Relaxed structures: Lu8Te

In Lu8Te, one Lu atom in 24 (13-fold site) was replaced by La or W. All runs used one cell of 27 atoms, in which the atoms and the lattice relaxed.

Lu8Te (P-62m), relaxed in r2SCAN:
{"group": "P-62m", "cell": {"a": 8.949, "c": 3.692}, "sites": [["Lu", "2c", "1/3", "2/3", 0], ["Lu", "3f", 0, 0.7229, 0], ["Lu", "3g", 0, 0.3882, 0.5], ["Te", "1b", 0, 0, 0.5]]}

Lu8Te (P-62m), relaxed in PBE:
{"group": "P-62m", "cell": {"a": 9.004, "c": 3.682}, "sites": [["Lu", "2c", "1/3", "2/3", 0], ["Lu", "3f", 0, 0.279, 0], ["Lu", "3g", 0, 0.614, 0.5], ["Te", "1b", 0, 0, 0.5]]}

La substituting for Lu (13-fold site) in Lu8Te (P-62m), 1 in 24, relaxed in r2SCAN:
{"group": "Amm2", "cell": {"a": 11.088, "b": 15.593, "c": 8.984}, "sites": [["La", "2b", 0.5, 0, 0.6113], ["Lu", "2a", 0, 0, 0.2762], ["Lu", "4c", 0.1678, 0, 0.6128], ["Lu", "4c", 0.3292, 0, 0.2725], ["Lu", "4d", 0, 0.1397, 0.8617], ["Lu", "4d", 0, 0.1659, 0.5004], ["Lu", "4e", 0.5, 0.1929, 0.1941], ["Lu", "8f", 0.1661, 0.1938, 0.1938], ["Lu", "8f", 0.3316, 0.1686, 0.5006], ["Lu", "8f", 0.3321, 0.1395, 0.8637], ["Te", "2b", 0.5, 0, 0.0019], ["Te", "4c", 0.1655, 0, 0.9978]]}

La substituting for Lu (13-fold site) in Lu8Te (P-62m), 1 in 24, relaxed in PBE:
{"group": "Amm2", "cell": {"a": 11.046, "b": 15.688, "c": 9.038}, "sites": [["La", "2b", 0.5, 0, 0.6142], ["Lu", "2a", 0, 0, 0.2784], ["Lu", "4c", 0.1677, 0, 0.6151], ["Lu", "4c", 0.3295, 0, 0.2743], ["Lu", "4d", 0, 0.1407, 0.8608], ["Lu", "4d", 0, 0.1658, 0.5005], ["Lu", "4e", 0.5, 0.1918, 0.1931], ["Lu", "8f", 0.166, 0.1926, 0.1927], ["Lu", "8f", 0.3314, 0.1683, 0.5003], ["Lu", "8f", 0.3322, 0.1406, 0.8626], ["Te", "2b", 0.5, 0, 0.0016], ["Te", "4c", 0.1656, 0, 0.9978]]}

W substituting for Lu (13-fold site) in Lu8Te (P-62m), 1 in 24, relaxed in r2SCAN:
{"group": "Amm2", "cell": {"a": 10.872, "b": 15.241, "c": 9.029}, "sites": [["Lu", "2b", 0.5, 0, 0.2759], ["Lu", "4c", 0.1663, 0, 0.2914], ["Lu", "4c", 0.3168, 0, 0.6135], ["Lu", "4d", 0, 0.1877, 0.193], ["Lu", "4e", 0.5, 0.1385, 0.8623], ["Lu", "4e", 0.5, 0.1639, 0.5014], ["Lu", "8f", 0.1572, 0.1326, 0.8533], ["Lu", "8f", 0.1587, 0.1661, 0.5013], ["Lu", "8f", 0.3324, 0.1944, 0.1947], ["Te", "2a", 0, 0, 0.0291], ["Te", "4c", 0.3312, 0, 0.001], ["W", "2a", 0, 0, 0.5723]]}

W substituting for Lu (13-fold site) in Lu8Te (P-62m), 1 in 24, relaxed in PBE:
{"group": "Amm2", "cell": {"a": 10.851, "b": 15.355, "c": 9.084}, "sites": [["Lu", "2b", 0.5, 0, 0.2782], ["Lu", "4c", 0.1658, 0, 0.2922], ["Lu", "4c", 0.3155, 0, 0.6151], ["Lu", "4d", 0, 0.1873, 0.1919], ["Lu", "4e", 0.5, 0.1392, 0.8611], ["Lu", "4e", 0.5, 0.1644, 0.5016], ["Lu", "8f", 0.1581, 0.1656, 0.5016], ["Lu", "8f", 0.1585, 0.1341, 0.8537], ["Lu", "8f", 0.3321, 0.1935, 0.194], ["Te", "2a", 0, 0, 0.0261], ["Te", "4c", 0.3315, 0, 0.0014], ["W", "2a", 0, 0, 0.5717]]}
